Relaxed structures: Sc2ZrGa2

In Sc2ZrGa2, one Ga atom in 12 was replaced by Si, Zn or Sn. All runs used one cell of 30 atoms, in which the atoms and the lattice relaxed.

Sc2ZrGa2 (P4/mbm), relaxed in r2SCAN:
{"group": "P4/mbm", "cell": {"a": 7.638, "c": 3.435}, "sites": [["Ga", "4h", 0.123, 0.377, 0.5], ["Sc", "4g", 0.1767, 0.6767, 0], ["Zr", "2b", 0, 0, 0.5]]}

Sc2ZrGa2 (P4/mbm), relaxed in PBEsol:
{"group": "P4/mbm", "cell": {"a": 7.594, "c": 3.365}, "sites": [["Ga", "4h", 0.123, 0.377, 0.5], ["Sc", "4g", 0.1767, 0.6767, 0], ["Zr", "2b", 0, 0, 0.5]]}

Sc2ZrGa2 (P4/mbm), relaxed in HSE06:
{"group": "P4/mbm", "cell": {"a": 7.668, "c": 3.43}, "sites": [["Ga", "4h", 0.1249, 0.3751, 0.5], ["Sc", "4g", 0.1756, 0.6756, 0], ["Zr", "2b", 0, 0, 0.5]]}

Si substituting for Ga in Sc2ZrGa2 (P4/mbm), 1 in 12, relaxed in r2SCAN:
{"group": "Amm2", "cell": {"a": 10.357, "b": 10.736, "c": 10.757}, "sites": [["Ga", "2a", 0, 0, 0.1211], ["Ga", "4c", 0.3357, 0, 0.1242], ["Ga", "4c", 0.3501, 0, 0.8766], ["Ga", "4d", 0, 0.1245, 0.5028], ["Ga", "8f", 0.325, 0.1225, 0.4992], ["Sc", "2b", 0.5, 0, 0.3274], ["Sc", "2b", 0.5, 0, 0.6667], ["Sc", "4c", 0.1631, 0, 0.321], ["Sc", "4c", 0.1661, 0, 0.6838], ["Sc", "4e", 0.5, 0.1829, 0.0036], ["Sc", "8f", 0.1675, 0.1717, 0.9954], ["Si", "2a", 0, 0, 0.8789], ["Zr", "4d", 0, 0.2458, 0.7526], ["Zr", "8f", 0.3352, 0.2494, 0.2496]]}

Si substituting for Ga in Sc2ZrGa2 (P4/mbm), 1 in 12, relaxed in PBEsol:
{"group": "Amm2", "cell": {"a": 10.138, "b": 10.684, "c": 10.697}, "sites": [["Ga", "2a", 0, 0, 0.1213], ["Ga", "4c", 0.3359, 0, 0.1239], ["Ga", "4c", 0.3477, 0, 0.8769], ["Ga", "4d", 0, 0.1242, 0.5022], ["Ga", "8f", 0.3255, 0.1227, 0.4995], ["Sc", "2b", 0.5, 0, 0.3274], ["Sc", "2b", 0.5, 0, 0.6682], ["Sc", "4c", 0.1639, 0, 0.3211], ["Sc", "4c", 0.1661, 0, 0.6828], ["Sc", "4e", 0.5, 0.1823, 0.003], ["Sc", "8f", 0.1671, 0.1721, 0.9957], ["Si", "2a", 0, 0, 0.8782], ["Zr", "4d", 0, 0.2459, 0.7523], ["Zr", "8f", 0.3369, 0.2496, 0.2499]]}

Si substituting for Ga in Sc2ZrGa2 (P4/mbm), 1 in 12, relaxed in HSE06:
{"group": "Amm2", "cell": {"a": 10.353, "b": 10.756, "c": 10.809}, "sites": [["Ga", "2a", 0, 0, 0.1231], ["Ga", "4c", 0.3347, 0, 0.1266], ["Ga", "4c", 0.3522, 0, 0.8747], ["Ga", "4d", 0, 0.1265, 0.5038], ["Ga", "8f", 0.324, 0.1242, 0.4991], ["Sc", "2b", 0.5, 0, 0.3282], ["Sc", "2b", 0.5, 0, 0.664], ["Sc", "4c", 0.1618, 0, 0.3226], ["Sc", "4c", 0.1657, 0, 0.684], ["Sc", "4e", 0.5, 0.1821, 0.0045], ["Sc", "8f", 0.1677, 0.17, 0.9932], ["Si", "2a", 0, 0, 0.877], ["Zr", "4d", 0, 0.2457, 0.7528], ["Zr", "8f", 0.3363, 0.2496, 0.2501]]}

Zn substituting for Ga in Sc2ZrGa2 (P4/mbm), 1 in 12, relaxed in r2SCAN:
{"group": "Amm2", "cell": {"a": 10.302, "b": 10.805, "c": 10.8}, "sites": [["Ga", "2a", 0, 0, 0.1223], ["Ga", "4c", 0.3354, 0, 0.1232], ["Ga", "4c", 0.3354, 0, 0.877], ["Ga", "4d", 0, 0.1229, 0.4996], ["Ga", "8f", 0.332, 0.1231, 0.5005], ["Sc", "2b", 0.5, 0, 0.3241], ["Sc", "2b", 0.5, 0, 0.6756], ["Sc", "4c", 0.1669, 0, 0.6781], ["Sc", "4c", 0.1678, 0, 0.3231], ["Sc", "4e", 0.5, 0.1779, 0.0002], ["Sc", "8f", 0.1672, 0.1753, 0.9995], ["Zn", "2a", 0, 0, 0.8782], ["Zr", "4d", 0, 0.2484, 0.2477], ["Zr", "8f", 0.3264, 0.2497, 0.7506]]}

Zn substituting for Ga in Sc2ZrGa2 (P4/mbm), 1 in 12, relaxed in PBEsol:
{"group": "Amm2", "cell": {"a": 10.081, "b": 10.738, "c": 10.753}, "sites": [["Ga", "2a", 0, 0, 0.1237], ["Ga", "4c", 0.3371, 0, 0.1243], ["Ga", "4c", 0.3382, 0, 0.8758], ["Ga", "4d", 0, 0.1239, 0.4996], ["Ga", "8f", 0.3318, 0.124, 0.5004], ["Sc", "2b", 0.5, 0, 0.3257], ["Sc", "2b", 0.5, 0, 0.6738], ["Sc", "4c", 0.1678, 0, 0.6774], ["Sc", "4c", 0.1686, 0, 0.3239], ["Sc", "4e", 0.5, 0.178, 0], ["Sc", "8f", 0.168, 0.1738, 0.9996], ["Zn", "2a", 0, 0, 0.8772], ["Zr", "4d", 0, 0.2487, 0.2478], ["Zr", "8f", 0.3179, 0.2497, 0.7505]]}

Zn substituting for Ga in Sc2ZrGa2 (P4/mbm), 1 in 12, relaxed in HSE06:
{"group": "Amm2", "cell": {"a": 10.299, "b": 10.84, "c": 10.854}, "sites": [["Ga", "2a", 0, 0, 0.1268], ["Ga", "4c", 0.3368, 0, 0.8732], ["Ga", "4c", 0.3395, 0, 0.127], ["Ga", "4d", 0, 0.1262, 0.4978], ["Ga", "8f", 0.3355, 0.1267, 0.5008], ["Sc", "2b", 0.5, 0, 0.3273], ["Sc", "2b", 0.5, 0, 0.6737], ["Sc", "4c", 0.1708, 0, 0.6744], ["Sc", "4c", 0.1726, 0, 0.3259], ["Sc", "4e", 0.5, 0.1749, 0.9994], ["Sc", "8f", 0.1707, 0.1732, 0.001], ["Zn", "2a", 0, 0, 0.8733], ["Zr", "4d", 0, 0.2478, 0.2459], ["Zr", "8f", 0.3167, 0.2494, 0.7511]]}

Sn substituting for Ga in Sc2ZrGa2 (P4/mbm), 1 in 12, relaxed in r2SCAN:
{"group": "Amm2", "cell": {"a": 10.356, "b": 10.822, "c": 10.859}, "sites": [["Ga", "2a", 0, 0, 0.1305], ["Ga", "4c", 0.3285, 0, 0.1236], ["Ga", "4c", 0.3297, 0, 0.8767], ["Ga", "4d", 0, 0.1227, 0.4992], ["Ga", "8f", 0.3451, 0.1238, 0.4981], ["Sc", "2b", 0.5, 0, 0.3176], ["Sc", "2b", 0.5, 0, 0.6809], ["Sc", "4c", 0.1697, 0, 0.3276], ["Sc", "4c", 0.1749, 0, 0.6674], ["Sc", "4e", 0.5, 0.1704, 0.0013], ["Sc", "8f", 0.1699, 0.1823, 0.0042], ["Sn", "2a", 0, 0, 0.8741], ["Zr", "4d", 0, 0.247, 0.2482], ["Zr", "8f", 0.3357, 0.2498, 0.7499]]}

Sn substituting for Ga in Sc2ZrGa2 (P4/mbm), 1 in 12, relaxed in PBEsol:
{"group": "Amm2", "cell": {"a": 10.154, "b": 10.759, "c": 10.791}, "sites": [["Ga", "2a", 0, 0, 0.1306], ["Ga", "4c", 0.328, 0, 0.8767], ["Ga", "4c", 0.3285, 0, 0.1233], ["Ga", "4d", 0, 0.1227, 0.4989], ["Ga", "8f", 0.345, 0.1236, 0.4983], ["Sc", "2b", 0.5, 0, 0.3175], ["Sc", "2b", 0.5, 0, 0.6816], ["Sc", "4c", 0.1697, 0, 0.3277], ["Sc", "4c", 0.1742, 0, 0.667], ["Sc", "4e", 0.5, 0.1703, 0.0005], ["Sc", "8f", 0.1696, 0.1824, 0.0046], ["Sn", "2a", 0, 0, 0.8743], ["Zr", "4d", 0, 0.2471, 0.2484], ["Zr", "8f", 0.3369, 0.2497, 0.7499]]}

Sn substituting for Ga in Sc2ZrGa2 (P4/mbm), 1 in 12, relaxed in HSE06:
{"group": "Amm2", "cell": {"a": 10.343, "b": 10.857, "c": 10.9}, "sites": [["Ga", "2a", 0, 0, 0.1316], ["Ga", "4c", 0.3296, 0, 0.1263], ["Ga", "4c", 0.3313, 0, 0.8743], ["Ga", "4d", 0, 0.1252, 0.499], ["Ga", "8f", 0.344, 0.1259, 0.4979], ["Sc", "2b", 0.5, 0, 0.3201], ["Sc", "2b", 0.5, 0, 0.6786], ["Sc", "4c", 0.1692, 0, 0.3282], ["Sc", "4c", 0.175, 0, 0.667], ["Sc", "4e", 0.5, 0.1699, 0.0017], ["Sc", "8f", 0.17, 0.1803, 0.0046], ["Sn", "2a", 0, 0, 0.8725], ["Zr", "4d", 0, 0.2471, 0.2478], ["Zr", "8f", 0.3349, 0.2499, 0.7496]]}
